Relaxed structures: Hf2CN

In Hf2CN, one N atom in 8 (site 3 of 4) was replaced by O or S. All runs used one cell of 32 atoms, in which the atoms and the lattice relaxed.

Hf2CN (Pmm2), relaxed in r2SCAN (VASP):
{"group": "Pmm2", "cell": {"a": 4.571, "b": 4.572, "c": 9.156}, "sites": [["C", "1a", 0, 0, 0.2525], ["C", "1b", 0, 0.5, 0.5026], ["C", "1b", 0, 0.5, 0.9978], ["C", "1c", 0.5, 0, 0.9975], ["Hf", "1a", 0, 0, 0.002], ["Hf", "1a", 0, 0, 0.4968], ["Hf", "1b", 0, 0.5, 0.249], ["Hf", "1b", 0, 0.5, 0.7506], ["Hf", "1c", 0.5, 0, 0.2466], ["Hf", "1c", 0.5, 0, 0.7548], ["Hf", "1d", 0.5, 0.5, 0.0009], ["Hf", "1d", 0.5, 0.5, 0.499], ["N", "1a", 0, 0, 0.7475], ["N", "1c", 0.5, 0, 0.503], ["N", "1d", 0.5, 0.5, 0.2526], ["N", "1d", 0.5, 0.5, 0.7469]]}

Hf2CN (Pmm2), relaxed in PBEsol (Quantum ESPRESSO):
{"group": "Pmm2", "cell": {"a": 4.553, "b": 4.553, "c": 9.117}, "sites": [["C", "1a", 0, 0, 0.2521], ["C", "1b", 0, 0.5, 0.5022], ["C", "1b", 0, 0.5, 0.998], ["C", "1c", 0.5, 0, 0.9978], ["Hf", "1a", 0, 0, 0.0014], ["Hf", "1a", 0, 0, 0.4976], ["Hf", "1b", 0, 0.5, 0.2493], ["Hf", "1b", 0, 0.5, 0.7504], ["Hf", "1c", 0.5, 0, 0.2476], ["Hf", "1c", 0.5, 0, 0.7536], ["Hf", "1d", 0.5, 0.5, 0.0008], ["Hf", "1d", 0.5, 0.5, 0.4991], ["N", "1a", 0, 0, 0.7479], ["N", "1c", 0.5, 0, 0.5025], ["N", "1d", 0.5, 0.5, 0.2521], ["N", "1d", 0.5, 0.5, 0.7475]]}

O substituting for N (site 3 of 4) in Hf2CN (Pmm2), 1 in 8, relaxed in r2SCAN (VASP):
32
Lattice="-4.5751 4.5727 0 4.5751 4.5727 0 0 -4.5727 -9.1531" pbc="T T T"
C 0.01 -2.286 -9.121
C -2.288 0.012 -9.124
C 2.288 -0.012 -9.124
C -0.01 2.286 -9.121
Hf -0.077 -2.286 -6.908
Hf -2.288 -0.074 -6.87
Hf 2.288 0.074 -6.87
Hf 0.077 2.286 -6.908
N 0 0 -6.844
O -2.288 2.286 -6.833
N 2.288 2.286 -6.848
N 0 4.573 -6.844
N 0.016 -2.286 -4.612
C -2.288 0.012 -4.609
C 2.288 -0.012 -4.609
N -0.016 2.286 -4.612
Hf 0 0 -4.55
Hf -2.288 2.286 -4.494
Hf 2.288 2.286 -4.529
Hf 0 4.573 -4.55
C 0 0 -2.309
N -2.288 2.286 -2.316
Hf 0 2.286 -2.263
N 2.288 2.286 -2.29
Hf -2.288 4.575 -2.283
C 0 4.573 -2.309
Hf 2.288 4.571 -2.283
Hf 0 6.859 -2.263
Hf 2.288 2.286 -0.07
Hf 0 0 -0.018
Hf -2.288 2.286 -0.048
Hf 0 4.573 -0.018

O substituting for N (site 3 of 4) in Hf2CN (Pmm2), 1 in 8, relaxed in PBEsol (Quantum ESPRESSO):
32
Lattice="-4.5559 4.554 0 4.5559 4.554 0 0 -4.554 -9.1156" pbc="T T T"
C 0.009 -2.277 -9.087
C -2.278 0.01 -9.09
C 2.278 -0.01 -9.09
C -0.009 2.277 -9.087
Hf -0.071 -2.277 -6.87
Hf 0.071 2.277 -6.87
Hf -2.278 -0.067 -6.84
N 0 0 -6.819
Hf 2.278 0.067 -6.84
O -2.278 2.277 -6.811
N 2.278 2.277 -6.824
N 0 4.554 -6.819
N 0.014 -2.277 -4.588
C -2.278 0.011 -4.587
C 2.278 -0.011 -4.587
N -0.014 2.277 -4.588
Hf 0 0 -4.538
Hf -2.278 2.277 -4.48
Hf 2.278 2.277 -4.516
Hf 0 4.554 -4.538
C 0 0 -2.296
N -2.278 2.277 -2.3
Hf 0 2.277 -2.263
N 2.278 2.277 -2.278
Hf -2.278 4.556 -2.276
C 0 4.554 -2.296
Hf 2.278 4.552 -2.276
Hf 0 6.831 -2.263
Hf 2.278 2.277 -0.067
Hf 0 0 -0.012
Hf -2.278 2.277 -0.045
Hf 0 4.554 -0.012

S substituting for N (site 3 of 4) in Hf2CN (Pmm2), 1 in 8, relaxed in r2SCAN (VASP):
32
Lattice="-4.6185 4.6153 0 4.6185 4.6153 0 0 -4.6153 -9.235" pbc="T T T"
C -0.001 -2.308 -9.224
C -2.309 0.003 -9.226
C 2.309 -0.003 -9.226
C 0.001 2.308 -9.224
Hf -0.148 -2.308 -6.987
Hf 0.148 2.308 -6.987
Hf -2.309 -0.147 -6.934
N 0 0 -6.91
Hf 2.309 0.147 -6.934
S -2.309 2.308 -6.906
N 2.309 2.308 -6.901
N 0 4.615 -6.91
N 0.005 -2.308 -4.625
C -2.309 -0.001 -4.628
Hf 0 0 -4.582
C 2.309 0.001 -4.628
N -0.005 2.308 -4.625
Hf 0 4.615 -4.582
Hf 2.309 2.308 -4.549
Hf -2.309 2.308 -4.434
C 0 0 -2.331
N -2.309 2.308 -2.293
Hf 0.002 2.308 -2.279
N 2.309 2.308 -2.344
Hf -2.309 4.617 -2.301
C 0 4.615 -2.331
Hf 2.309 4.614 -2.301
Hf -0.002 6.923 -2.279
Hf 2.309 2.308 -0.155
Hf -2.309 2.308 -0.07
Hf 0 0 -0.027
Hf 0 4.615 -0.027

S substituting for N (site 3 of 4) in Hf2CN (Pmm2), 1 in 8, relaxed in PBEsol (Quantum ESPRESSO):
32
Lattice="-4.5983 4.5955 0 4.5983 4.5955 0 0 -4.5955 -9.1934" pbc="T T T"
C 0 -2.298 -9.183
C -2.299 0.003 -9.185
C 2.299 -0.003 -9.185
C 0 2.298 -9.183
Hf -0.144 -2.298 -6.941
Hf -2.299 -0.142 -6.9
N 0 0 -6.881
Hf 2.299 0.142 -6.9
S -2.299 2.298 -6.879
Hf 0.144 2.298 -6.941
N 2.299 2.298 -6.877
N 0 4.595 -6.881
C -2.299 0.001 -4.607
Hf 0 0 -4.57
C 2.299 -0.001 -4.607
N -4.592 2.298 -4.604
N -0.006 2.298 -4.604
Hf 0 4.595 -4.57
Hf 2.299 2.298 -4.538
Hf -2.299 2.298 -4.421
C 0 0 -2.317
N -2.299 2.298 -2.277
Hf 0.001 2.298 -2.277
N 2.299 2.298 -2.333
Hf -2.299 4.597 -2.293
C 0 4.595 -2.317
Hf 2.299 4.594 -2.293
Hf -0.001 6.893 -2.277
Hf 2.299 2.298 -0.153
Hf -2.299 2.298 -0.062
Hf 0 0 -0.02
Hf 0 4.595 -0.02
